Relaxed structures: ScZnInO4

Biaxial strain was applied to ScZnInO4 in the (0001) plane. Positive strain is tensile. The atoms and the rest of the lattice relaxed, so that the only stress is the imposed one.

ScZnInO4 (R3m), relaxed in PBEsol (VASP):
{"group": "R3m", "cell": {"a": 3.401, "c": 26.427}, "sites": [["In", "3a", 0, 0, 0.9995], ["O", "3a", 0, 0, 0.1326], ["O", "3a", 0, 0, 0.2925], ["O", "3a", 0, 0, 0.7044], ["O", "3a", 0, 0, 0.8789], ["Sc", "3a", 0, 0, 0.2132], ["Zn", "3a", 0, 0, 0.7789]]}

ScZnInO4 (R3m), relaxed in LDA (CP2K):
{"group": "R3m", "cell": {"a": 3.373, "c": 26.145}, "sites": [["In", "3a", 0, 0, 0.9995], ["O", "3a", 0, 0, 0.1325], ["O", "3a", 0, 0, 0.2923], ["O", "3a", 0, 0, 0.7046], ["O", "3a", 0, 0, 0.8788], ["Sc", "3a", 0, 0, 0.2131], ["Zn", "3a", 0, 0, 0.7792]]}

ScZnInO4 (R3m), +1% biaxial strain in the (0001) plane, relaxed in PBEsol (VASP):
{"group": "R3m", "cell": {"a": 3.435, "c": 26.197}, "sites": [["In", "3a", 0, 0, 0.0002], ["O", "3a", 0, 0, 0.1213], ["O", "3a", 0, 0, 0.2959], ["O", "3a", 0, 0, 0.7071], ["O", "3a", 0, 0, 0.8679], ["Sc", "3a", 0, 0, 0.7868], ["Zn", "3a", 0, 0, 0.2207]]}

ScZnInO4 (R3m), +1% biaxial strain in the (0001) plane, relaxed in LDA (CP2K):
{"group": "R3m", "cell": {"a": 3.407, "c": 25.911}, "sites": [["In", "3a", 0, 0, 0.9998], ["O", "3a", 0, 0, 0.132], ["O", "3a", 0, 0, 0.2927], ["O", "3a", 0, 0, 0.7043], ["O", "3a", 0, 0, 0.8786], ["Sc", "3a", 0, 0, 0.213], ["Zn", "3a", 0, 0, 0.7796]]}

ScZnInO4 (R3m), +2% biaxial strain in the (0001) plane, relaxed in PBEsol (VASP):
{"group": "R3m", "cell": {"a": 3.469, "c": 25.956}, "sites": [["In", "3a", 0, 0, 0.9999], ["O", "3a", 0, 0, 0.1216], ["O", "3a", 0, 0, 0.2961], ["O", "3a", 0, 0, 0.7068], ["O", "3a", 0, 0, 0.8685], ["Sc", "3a", 0, 0, 0.7869], ["Zn", "3a", 0, 0, 0.2202]]}

ScZnInO4 (R3m), +2% biaxial strain in the (0001) plane, relaxed in LDA (CP2K):
{"group": "R3m", "cell": {"a": 3.441, "c": 25.666}, "sites": [["In", "3a", 0, 0, 0.9999], ["O", "3a", 0, 0, 0.1218], ["O", "3a", 0, 0, 0.2959], ["O", "3a", 0, 0, 0.7069], ["O", "3a", 0, 0, 0.8686], ["Sc", "3a", 0, 0, 0.787], ["Zn", "3a", 0, 0, 0.2199]]}

ScZnInO4 (R3m), +3% biaxial strain in the (0001) plane, relaxed in PBEsol (VASP):
{"group": "R3m", "cell": {"a": 3.503, "c": 25.702}, "sites": [["In", "3a", 0, 0, 0.0004], ["O", "3a", 0, 0, 0.131], ["O", "3a", 0, 0, 0.2936], ["O", "3a", 0, 0, 0.7037], ["O", "3a", 0, 0, 0.878], ["Sc", "3a", 0, 0, 0.213], ["Zn", "3a", 0, 0, 0.7802]]}

ScZnInO4 (R3m), +3% biaxial strain in the (0001) plane, relaxed in LDA (CP2K):
{"group": "R3m", "cell": {"a": 3.475, "c": 25.409}, "sites": [["In", "3a", 0, 0, 0.9995], ["O", "3a", 0, 0, 0.1222], ["O", "3a", 0, 0, 0.2961], ["O", "3a", 0, 0, 0.7065], ["O", "3a", 0, 0, 0.8692], ["Sc", "3a", 0, 0, 0.7871], ["Zn", "3a", 0, 0, 0.2194]]}

ScZnInO4 (R3m), +3% biaxial strain in the (0001) plane, other dimensions held, relaxed in PBEsol (VASP):
{"group": "R3m", "cell": {"a": 3.503, "c": 26.427}, "sites": [["In", "3a", 0, 0, 0.9997], ["O", "3a", 0, 0, 0.1323], ["O", "3a", 0, 0, 0.2931], ["O", "3a", 0, 0, 0.7038], ["O", "3a", 0, 0, 0.8788], ["Sc", "3a", 0, 0, 0.2132], ["Zn", "3a", 0, 0, 0.7792]]}

ScZnInO4 (R3m), +3% biaxial strain in the (0001) plane, other dimensions held, relaxed in LDA (CP2K):
{"group": "R3m", "cell": {"a": 3.475, "c": 26.146}, "sites": [["In", "3a", 0, 0, 0.0003], ["O", "3a", 0, 0, 0.1214], ["O", "3a", 0, 0, 0.296], ["O", "3a", 0, 0, 0.707], ["O", "3a", 0, 0, 0.8678], ["Sc", "3a", 0, 0, 0.7869], ["Zn", "3a", 0, 0, 0.2205]]}
